Relaxed structures: Co2GeSi

Films of Co2GeSi with (001) faces were cut to different thicknesses. Each has the bulk's composition, and bare surfaces. The in-plane lattice was held at the bulk's, and all atoms relaxed.

The (001) surface of Co2GeSi (P21), 4.5 Å film, relaxed in r2SCAN (VASP):
8
Lattice="4.4772 0 0 0 4.4781 0 0 0 16.6433" pbc="T T F"
Ge 1.409 3.857 6.476
Co 0.738 1.618 6.83
Co 2.937 0.605 7.829
Si 3.669 2.877 7.766
Co 1.582 2.844 8.814
Si 0.85 0.638 8.877
Co 3.78 3.857 9.813
Ge 3.11 1.617 10.167

The (001) surface of Co2GeSi (P21), 9.0 Å film, relaxed in r2SCAN (VASP):
16
Lattice="4.4772 0 0 0 4.4781 0 0 0 21.1291" pbc="T T F"
Ge 1.455 3.883 6.423
Co 0.74 1.682 6.763
Si 3.727 2.931 7.819
Co 2.934 0.618 7.883
Si 0.736 0.657 8.714
Co 1.651 2.847 8.806
Co 3.891 3.795 10.031
Ge 3.017 1.5 10.133
Ge 1.544 3.739 10.996
Co 0.67 1.556 11.098
Co 2.909 0.608 12.323
Si 3.825 2.896 12.416
Co 1.626 2.857 13.247
Si 0.833 0.692 13.311
Co 3.821 3.921 14.366
Ge 3.106 1.644 14.706

The (001) surface of Co2GeSi (P21), 13.5 Å film, relaxed in r2SCAN (VASP):
24
Lattice="4.4772 0 0 0 4.4781 0 0 0 25.6149" pbc="T T F"
Ge 1.44 3.903 6.421
Co 0.741 1.698 6.761
Si 3.716 2.939 7.812
Co 2.925 0.628 7.883
Si 0.73 0.669 8.71
Co 1.646 2.853 8.805
Co 3.889 3.805 10.024
Ge 3.007 1.506 10.136
Ge 1.557 3.757 10.989
Co 0.661 1.581 11.071
Co 2.948 0.602 12.343
Si 3.841 2.926 12.42
Si 0.761 0.687 13.195
Co 1.654 2.841 13.272
Co 3.941 3.82 14.544
Ge 3.045 1.518 14.625
Ge 1.595 3.745 15.479
Co 0.713 1.566 15.591
Co 2.956 0.614 16.81
Si 3.873 2.908 16.905
Co 1.677 2.867 17.732
Si 0.886 0.699 17.803
Co 3.861 3.937 18.853
Ge 3.162 1.664 19.194
